Relaxed structures: BaMn2Sb2

In BaMn2Sb2, every Sb atom was replaced by As or Bi. Each began in the structure of BaMn2Sb2, and the atoms and the lattice relaxed within its symmetry.

BaMn2Bi2 (I4/mmm), held on the lattice of BaMn2Sb2, spin-polarized, relaxed in PBEsol (VASP):
{"group": "I4/mmm", "cell": {"a": 4.301, "c": 13.681}, "sites": [["Ba", "2a", 0, 0, 0], ["Bi", "4e", 0, 0, 0.3694], ["Mn", "4d", 0, 0.5, 0.25]]}
